Relaxed structures: Co

Films of Co with (001) faces were cut to different thicknesses. Each has the bulk's composition, and bare surfaces. The in-plane lattice was held at the bulk's, and all atoms relaxed.

The (001) surface of Co (Fm-3m), 3.5 Å film, spin-polarized, relaxed in PBEsol (GPAW):
2
Lattice="2.4577 0 0 0 2.4577 0 0 0 14.7311" pbc="T T F"
Co 1.229 1.229 6.577
Co 0 0 8.154

The (001) surface of Co (Fm-3m), 13.8 Å film, spin-polarized, relaxed in PBEsol (GPAW):
8
Lattice="2.4577 0 0 0 2.4577 0 0 0 25.1174" pbc="T T F"
Co 1.229 1.229 6.516
Co 0 0 8.192
Co 1.229 1.229 9.955
Co 0 0 11.687
Co 1.229 1.229 13.43
Co 0 0 15.163
Co 1.229 1.229 16.925
Co 0 0 18.602

The (001) surface of Co (Fm-3m), 19.0 Å film, spin-polarized, relaxed in PBEsol (GPAW):
11
Lattice="2.4577 0 0 0 2.4577 0 0 0 30.3105" pbc="T T F"
Co 1.229 1.229 6.502
Co 0 0 8.178
Co 1.229 1.229 9.939
Co 0 0 11.673
Co 1.229 1.229 13.415
Co 0 0 15.155
Co 1.229 1.229 16.895
Co 0 0 18.638
Co 1.229 1.229 20.372
Co 0 0 22.133
Co 1.229 1.229 23.809
